Relaxed structures: MgIn2HfO6

Films of MgIn2HfO6 with (11-20) faces were cut to different thicknesses. Each has the bulk's composition, and bare surfaces. Indices refer to the conventional cell of the ordered crystal (P-3m1). The in-plane lattice was held at the bulk's, and all atoms relaxed.

The (11-20) surface of MgIn2HfO6 (P-3m1), 3.5 Å film, relaxed in r2SCAN:
20
Lattice="12.0674 0 0 0 6.0328 0 0 0 14.7382" pbc="T T F"
O 0.677 1.272 6.208
O 11.391 4.761 6.208
In 2.862 1.521 6.584
O 9.948 2.615 6.575
O 2.12 3.417 6.575
In 9.205 4.512 6.584
O 4.866 1.461 6.675
O 7.202 4.571 6.675
Hf 0 3.016 7.054
Mg 6.034 3.016 7.328
Mg 6.034 0 7.41
Hf 0 0 7.684
O 7.202 1.555 8.063
O 4.866 4.478 8.063
O 2.12 0.401 8.163
In 9.205 1.496 8.155
In 2.862 4.537 8.155
O 9.948 5.632 8.163
O 11.391 1.745 8.53
O 0.677 4.288 8.53

The (11-20) surface of MgIn2HfO6 (P-3m1), 3.5 Å film, relaxed in PBEsol:
20
Lattice="12.0528 0 0 0 6.0212 0 0 0 14.7382" pbc="T T F"
O 0.679 1.268 6.211
O 11.373 4.753 6.211
In 2.863 1.525 6.602
O 9.943 2.603 6.557
O 2.11 3.418 6.557
In 9.19 4.496 6.602
O 4.865 1.459 6.668
O 7.187 4.562 6.668
Hf 0 3.011 7.059
Mg 6.026 3.011 7.325
Mg 6.026 0 7.413
Hf 0 0 7.679
In 9.19 1.486 8.136
O 7.187 1.552 8.07
In 2.863 4.536 8.136
O 4.865 4.47 8.07
O 2.11 0.407 8.181
O 9.943 5.614 8.181
O 11.373 1.743 8.527
O 0.679 4.279 8.527

The (11-20) surface of MgIn2HfO6 (P-3m1), 5.2 Å film, relaxed in r2SCAN:
30
Lattice="12.0674 0 0 0 6.0328 0 0 0 16.4763" pbc="T T F"
O 0.777 1.109 6.273
O 11.29 4.924 6.273
In 2.845 1.337 6.47
O 9.877 2.686 6.471
O 2.19 3.346 6.471
In 9.223 4.696 6.47
O 4.829 1.399 6.631
Hf 0 3.016 6.607
O 7.239 4.634 6.631
Mg 6.034 3.016 6.901
Hf 0 0 8.238
Mg 6.034 0 8.238
O 2.278 0.155 8.238
O 7.055 1.836 8.238
In 9.106 1.832 8.238
O 11.495 1.952 8.238
O 0.572 4.081 8.238
In 2.961 4.2 8.238
O 5.012 4.197 8.238
O 9.789 5.878 8.238
Mg 6.034 3.016 9.575
O 4.829 1.399 9.845
O 7.239 4.634 9.845
Hf 0 3.016 9.869
In 2.845 1.337 10.006
O 9.877 2.686 10.005
O 2.19 3.346 10.005
In 9.223 4.696 10.006
O 0.777 1.109 10.203
O 11.29 4.924 10.203

The (11-20) surface of MgIn2HfO6 (P-3m1), 5.2 Å film, relaxed in PBEsol:
30
Lattice="12.0528 0 0 0 6.0212 0 0 0 16.4763" pbc="T T F"
O 0.773 1.098 6.295
O 11.28 4.923 6.295
In 2.846 1.336 6.485
O 9.868 2.679 6.461
O 2.185 3.342 6.461
In 9.207 4.685 6.485
O 4.831 1.384 6.629
Hf 0 3.011 6.617
O 7.222 4.637 6.629
Mg 6.026 3.011 6.894
Hf 0 0 8.238
Mg 6.026 0 8.238
O 2.276 0.142 8.238
O 7.04 1.833 8.238
In 9.089 1.84 8.238
O 11.466 1.953 8.238
O 0.587 4.068 8.238
In 2.964 4.181 8.238
O 5.012 4.189 8.238
O 9.777 5.879 8.238
Mg 6.026 3.011 9.582
O 4.831 1.384 9.847
O 7.222 4.637 9.847
Hf 0 3.011 9.859
In 2.846 1.336 9.992
O 9.868 2.679 10.015
O 2.185 3.342 10.015
In 9.207 4.685 9.992
O 0.773 1.098 10.181
O 11.28 4.923 10.181

The (11-20) surface of MgIn2HfO6 (P-3m1), 7.0 Å film, relaxed in r2SCAN:
40
Lattice="12.0674 0 0 0 6.0328 0 0 0 18.2145" pbc="T T F"
O 9.924 2.723 6.317
O 2.143 3.309 6.317
O 0.766 1.08 6.352
O 11.302 4.953 6.352
In 2.859 1.355 6.458
O 4.841 1.417 6.47
O 7.226 4.616 6.47
In 9.208 4.677 6.458
Hf 0 3.016 6.698
Mg 6.034 3.016 7.051
Mg 6.034 0 7.296
O 7.147 1.604 7.833
O 4.921 4.429 7.833
Hf 0 0 7.994
In 9.122 1.829 8.08
In 2.945 4.203 8.08
O 2.397 0.213 8.245
O 9.67 5.82 8.245
O 11.351 1.963 8.263
O 0.717 4.07 8.263
O 0.717 1.053 9.951
O 9.67 2.804 9.969
O 2.397 3.229 9.969
O 11.351 4.98 9.951
In 2.945 1.187 10.134
In 9.122 4.846 10.134
Hf 0 3.016 10.221
O 4.921 1.412 10.381
O 7.147 4.62 10.381
Mg 6.034 3.016 10.918
Mg 6.034 0 11.164
Hf 0 0 11.517
O 7.226 1.599 11.744
O 4.841 4.433 11.744
In 9.208 1.661 11.756
In 2.859 4.372 11.756
O 2.143 0.293 11.898
O 11.302 1.937 11.862
O 0.766 4.096 11.862
O 9.924 5.74 11.898

The (11-20) surface of MgIn2HfO6 (P-3m1), 7.0 Å film, relaxed in PBEsol:
40
Lattice="12.0528 0 0 0 6.0212 0 0 0 18.2145" pbc="T T F"
O 9.915 2.71 6.314
O 2.138 3.311 6.314
O 0.762 1.078 6.352
O 11.29 4.943 6.352
In 2.86 1.362 6.472
O 4.844 1.412 6.476
O 7.209 4.609 6.476
In 9.192 4.659 6.472
Hf 0 3.011 6.707
Mg 6.026 3.011 7.061
Mg 6.026 0 7.331
O 7.131 1.605 7.867
O 4.921 4.417 7.867
Hf 0 0 7.99
In 9.11 1.827 8.081
In 2.942 4.194 8.081
O 2.378 0.21 8.246
O 9.675 5.811 8.246
O 11.338 1.96 8.268
O 0.714 4.061 8.268
O 0.714 1.051 9.947
O 11.338 4.971 9.947
O 9.675 2.801 9.969
O 2.378 3.22 9.969
In 2.942 1.183 10.133
In 9.11 4.838 10.133
Hf 0 3.011 10.224
O 4.921 1.406 10.347
O 7.131 4.615 10.347
Mg 6.026 3.011 10.883
Mg 6.026 0 11.153
Hf 0 0 11.507
O 7.209 1.599 11.739
In 9.192 1.649 11.743
In 2.86 4.372 11.743
O 4.844 4.423 11.739
O 2.138 0.3 11.9
O 11.29 1.932 11.863
O 0.762 4.089 11.863
O 9.915 5.721 11.9
